Relaxed structures: Sc5GeTe5

Films of Sc5GeTe5 with (100) faces were cut to different thicknesses. Each has the bulk's composition, and bare surfaces. Indices refer to the conventional cell of the ordered crystal (C2/m). The in-plane lattice was held at the bulk's, and all atoms relaxed.

Sc5GeTe5 (C2/m), relaxed in PBEsol:
{"group": "C2/m", "cell": {"a": 12.77, "b": 5.733, "c": 8.053, "beta": 108.71}, "sites": [["Ge", "2b", 0, 0.5, 0], ["Sc", "2a", 0, 0, 0], ["Sc", "4i", 0.1556, 0.5, 0.3163], ["Sc", "4i", 0.1583, 0.5, 0.8426], ["Te", "2d", 0, 0.5, 0.5], ["Te", "4i", 0.1625, 0, 0.8223], ["Te", "4i", 0.1702, 0, 0.337]]}

The (100) surface of Sc5GeTe5 (C2/m), 6.0 Å film, relaxed in r2SCAN:
11
Lattice="5.8136 0.0007 0 -0.0014 8.1822 0 0 0 17.1168" pbc="T T F"
Te 2.901 4.126 6.309
Te 2.9 8.083 6.309
Sc 5.807 4.163 6.787
Sc 5.807 8.047 6.787
Te 5.808 2.014 8.558
Sc 2.9 6.105 8.558
Ge 5.807 6.105 8.558
Sc 5.807 4.163 10.329
Sc 5.807 8.047 10.329
Te 2.901 4.126 10.808
Te 2.9 8.083 10.808

The (100) surface of Sc5GeTe5 (C2/m), 6.0 Å film, relaxed in PBEsol:
11
Lattice="5.733 0.0006 0 -0.0016 8.0537 0 0 0 17.1168" pbc="T T F"
Te 2.862 4.044 6.335
Te 2.858 7.974 6.335
Sc 5.728 4.097 6.787
Sc 5.725 7.921 6.787
Te 5.727 1.982 8.558
Sc 2.86 6.009 8.558
Ge 5.727 6.009 8.558
Sc 5.728 4.097 10.33
Sc 5.725 7.921 10.33
Te 2.862 4.044 10.782
Te 2.858 7.973 10.782

The (100) surface of Sc5GeTe5 (C2/m), 12.1 Å film, relaxed in r2SCAN:
22
Lattice="5.8136 0.0009 0 -0.0012 8.1822 0 0 0 23.1626" pbc="T T F"
Te 2.898 4.086 6.24
Te 2.898 8.134 6.236
Sc 5.805 4.161 6.81
Sc 5.804 8.04 6.809
Sc 2.898 6.119 8.311
Te 5.805 2.003 8.556
Ge 5.805 6.101 8.557
Te 2.898 4.038 10.485
Sc 5.805 4.149 10.501
Sc 5.804 8.036 10.507
Te 2.898 8.113 10.577
Te 5.805 2.019 12.585
Sc 2.898 2.096 12.656
Sc 2.898 5.983 12.661
Te 5.805 6.094 12.677
Ge 2.898 4.031 14.605
Te 2.898 8.129 14.607
Sc 5.805 4.013 14.852
Sc 2.898 2.092 16.354
Sc 2.898 5.971 16.353
Te 5.805 1.998 16.927
Te 5.805 6.046 16.922

The (100) surface of Sc5GeTe5 (C2/m), 12.1 Å film, relaxed in PBEsol:
22
Lattice="5.733 0.0006 0 -0.0016 8.0537 0 0 0 23.1626" pbc="T T F"
Te 2.858 3.996 6.335
Te 2.857 8.036 6.338
Sc 5.725 4.096 6.863
Sc 5.724 7.914 6.877
Sc 2.858 6.023 8.393
Te 5.725 1.982 8.621
Ge 5.724 5.997 8.626
Te 2.858 3.933 10.45
Sc 5.724 7.916 10.548
Te 2.857 8.024 10.549
Sc 5.724 4.082 10.576
Te 5.725 1.949 12.614
Sc 2.858 2.057 12.615
Sc 2.857 5.89 12.586
Te 5.724 6.039 12.713
Ge 2.858 3.976 14.536
Te 2.857 7.99 14.541
Sc 5.724 3.95 14.77
Sc 2.858 2.059 16.285
Sc 2.857 5.876 16.299
Te 5.725 1.936 16.825
Te 5.724 5.976 16.828

The (100) surface of Sc5GeTe5 (C2/m), 18.1 Å film, relaxed in r2SCAN:
33
Lattice="5.8136 0.0007 0 -0.0014 8.1822 0 0 0 29.2085" pbc="T T F"
Te 2.896 4.083 6.187
Te 2.895 8.133 6.184
Sc 5.803 4.16 6.739
Sc 5.802 8.04 6.744
Sc 2.896 6.117 8.256
Te 5.803 2.009 8.489
Ge 5.802 6.095 8.489
Sc 5.802 4.15 10.428
Sc 5.802 8.039 10.406
Te 2.896 4.046 10.476
Te 2.895 8.095 10.559
Te 5.803 1.996 12.502
Te 5.802 6.126 12.593
Sc 2.896 2.098 12.68
Sc 2.895 5.976 12.689
Ge 2.895 4.027 14.604
Sc 5.802 4.027 14.604
Te 2.895 8.118 14.604
Sc 2.896 2.077 16.519
Sc 2.895 5.956 16.528
Te 5.802 1.928 16.616
Te 5.802 6.058 16.706
Te 2.894 8.141 18.65
Te 2.895 4.007 18.733
Sc 5.803 0.015 18.803
Sc 5.802 3.904 18.78
Ge 5.802 1.959 20.719
Te 5.801 6.045 20.719
Sc 2.895 1.936 20.953
Sc 5.802 0.015 22.464
Sc 5.802 3.895 22.47
Te 2.895 3.97 23.022
Te 2.894 8.103 23.024

The (100) surface of Sc5GeTe5 (C2/m), 18.1 Å film, relaxed in PBEsol:
33
Lattice="5.733 0.0006 0 -0.0016 8.0537 0 0 0 29.2085" pbc="T T F"
Te 2.856 3.996 6.337
Te 2.855 8.036 6.342
Sc 5.722 4.099 6.843
Sc 5.722 7.915 6.866
Sc 2.855 6.023 8.397
Te 5.723 1.992 8.606
Ge 5.722 5.992 8.612
Te 2.856 3.947 10.5
Sc 5.721 7.921 10.502
Sc 5.722 4.085 10.561
Te 2.855 8.001 10.596
Te 5.722 1.925 12.58
Sc 2.856 2.062 12.693
Sc 2.855 5.88 12.685
Te 5.722 6.076 12.679
Ge 2.855 3.963 14.604
Sc 5.722 3.964 14.604
Te 2.854 7.99 14.604
Te 5.722 1.852 16.53
Sc 2.855 2.046 16.523
Sc 2.855 5.865 16.516
Te 5.721 6.002 16.629
Sc 5.721 3.842 18.647
Te 2.854 7.979 18.612
Sc 5.722 0.007 18.707
Te 2.855 3.98 18.708
Ge 5.722 1.935 20.597
Te 5.721 5.936 20.602
Sc 2.855 1.904 20.812
Sc 5.722 0.013 22.342
Sc 5.721 3.829 22.365
Te 2.855 3.93 22.872
Te 2.854 7.945 22.866
